Crystal record: Fe5Mn3 (Cmmm)

Fe5Mn3 was derived from Fe5Co3 (C2/m; itself made from Fe by substitution) by replacing Co by Mn.

How was it computed?
The geometry is from PBE (VASP, 500 eV cutoff) under symmetry constraints.

Computing times, on virtual CPUs of a shared server
Method | k-points | One run
PBE (VASP) | 9×9×10 | 6.3 min on 12 CPUs
One run is the wall time to compute the 8-atom cell from scratch, at fixed geometry with those k-points, plus any analysis of its bands, orbitals and charges, which differs between methods.

The spins were started parallel, and another order may lie lower.

Where are the atoms?
The crystal is orthorhombic (Cmmm). Its primitive cell in JSON:
{"lattice_angstrom": [[3.9838, -2.8254, 0.6819], [3.9838, 2.8254, 0.6819], [-0.6713, 0.0, 3.9222]], "species": ["Fe", "Fe", "Fe", "Fe", "Fe", "Mn", "Mn", "Mn"], "fractional": [[0.0, 0.0, 0.5], [0.7485, 0.7485, 0.0], [0.0, 0.5, 0.5], [0.2515, 0.2515, 0.0], [0.5, 0.0, 0.5], [0.7529, 0.2471, 0.0], [0.2471, 0.7529, 0.0], [0.5, 0.5, 0.5]]}

What is known of its stability?
In PBE it is unstable against its elements.

What does the calculation predict?
Property | PBE

The machine-learned potential SevenNet-0 has no result, as it relaxes the crystal to another structure.